Relaxed structures: AsSbSeTe2

Biaxial strain was applied to a sheet of AsSbSeTe2 in its plane. Positive strain is tensile. Only the atoms relaxed in the strained cells.

A sheet of AsSbSeTe2, +1.5% biaxial strain in its plane, relaxed in PBE (GPAW):
5
Lattice="4.1606 0 0 -2.0803 3.6032 0 0 0 19.6528" pbc="T T F"
Te 0 2.402 6.318
Sb 0 0 8.095
Se 2.08 1.201 9.913
As 0 2.402 11.553
Te 0 0 13.091

A sheet of AsSbSeTe2, +3% biaxial strain in its plane, relaxed in PBE (GPAW):
5
Lattice="4.2221 0 0 -2.111 3.6564 0 0 0 19.6528" pbc="T T F"
Te 0 2.438 6.366
Sb 0 0 8.12
Se 2.111 1.219 9.91
As 0 2.438 11.53
Te 0 0 13.044

A sheet of AsSbSeTe2, +6% biaxial strain in its plane, relaxed in PBE (GPAW):
5
Lattice="4.345 0 0 -2.1725 3.7629 0 0 0 19.6528" pbc="T T F"
Te 0 2.509 6.463
Sb 0 0 8.17
Se 2.173 1.254 9.904
As 0 2.509 11.484
Te 0 0 12.949
